Ga8SeS7 (P3m1)

The starting structure is that of GaS (P6_3/mmc), with 1/8 of the S replaced by Se in one ordered arrangement.

Method
The geometry is from PBE+D3(BJ) (VASP, 450 eV cutoff) under symmetry constraints. Single-point runs followed with the hybrid HSE06@PBE (GPAW). Values from the machine-learned potential PET-OMAD-S+D3(BJ) follow a separate relaxation.

Computing times, on virtual CPUs of a shared server
Method | k-points | One run
PBE+D3(BJ) (VASP) | 8×8×1 | not given
r2SCAN (GPAW) | 8×8×1 | 4.5 min on 2 CPUs
HSE06@PBE (GPAW) | 5×5×1 | 1.7 min on 4 CPUs
PET-OMAD-S+D3(BJ) | n/a | under 1 s on 1 CPU
One run is the wall time to compute the 16-atom cell from scratch, at fixed geometry with those k-points, plus any analysis of its bands, orbitals and charges, which differs between methods.

The formation energy's elemental references include the S8 molecule.

Structure
The crystal is trigonal (P3m1). Its primitive cell in POSCAR format:
Ga8SeS7
1.0
3.6103 0 0
-1.8052 3.1266 0
0 0 30.9574
S Ga Se
7 8 1
Direct
0.6667 0.3333 0.4519
0 0 0.0475
0.6667 0.3333 0.303
0.6667 0.3333 0.9481
0 0 0.6999
0 0 0.5512
0.6667 0.3333 0.7994
0.6667 0.3333 0.1612
0 0 0.417
0 0 0.338
0.6667 0.3333 0.0824
0.6667 0.3333 0.6651
0 0 0.9133
0 0 0.8342
0.6667 0.3333 0.586
0 0 0.2017

Properties
Band gap (eV): PBE+D3(BJ) gives 1.48, HSE06@PBE gives 2.17
Formation energy (eV/atom): PBE+D3(BJ) gives −0.697, PET-OMAD-S+D3(BJ) gives −0.704
Volume per atom (Å³): PBE+D3(BJ) gives 21.84, PET-OMAD-S+D3(BJ) gives 20.56
Bulk modulus (GPa): PET-OMAD-S+D3(BJ) gives 43

In PBE+D3(BJ) the valence edge is mainly S p.

Stability
At 0 K, PET-OMAD-S+D3(BJ) finds no imaginary vibration in a supercell of 64 atoms.